Trigonal FeW2NbS8 from first principles

This crystal was modelled from VW2NbS8 (P3m1; itself made from WS2 by substitution) by replacing V by Fe.

Method
The geometry is from PBE+D3(BJ) (GPAW, 550 eV cutoff) under symmetry constraints.

Computing times, on virtual CPUs of a shared server
Method | k-points | One run
PBE+D3(BJ) (GPAW) | 11×11×1 | 3.1 min on 8 CPUs
One run is the wall time to compute the 12-atom cell from scratch, at fixed geometry with those k-points, plus any analysis of its bands, orbitals and charges, which differs between methods.

The density of states is a broadened average over interpolated bands, and can be 20% or more from the value at the Fermi level itself. The formation energy's elemental references include the S8 molecule. The spins were started parallel, and another order may lie lower.

Properties
Method | Formation energy (eV/atom) | Spin moment per atom (μB) | Volume per atom (Å³) | Density of states within 0.4 eV of E_F (states/eV per atom)
PBE+D3(BJ) | −0.868 | 0.12 | 17.30 | 0.32

It has no band gap in PBE+D3(BJ), and the states at the Fermi level are mainly Fe d, Nb d and S p.

Structure
The crystal is trigonal (P3m1). Its primitive cell in POSCAR format:
FeW2NbS8
1.0
1.5933 2.7597 0
-3.1867 0 0
0 0 23.6099
S Fe Nb W
8 1 1 2
Direct
0.6667 0.3333 0.3081
0.3333 0.6667 0.0516
0.6667 0.3333 0.4405
0.3333 0.6667 0.1875
0.6667 0.3333 0.8194
0.3333 0.6667 0.5636
0.6667 0.3333 0.9333
0.3333 0.6667 0.6961
0.3333 0.6667 0.8763
0.6667 0.3333 0.1195
0.3333 0.6667 0.3743
0.6667 0.3333 0.6298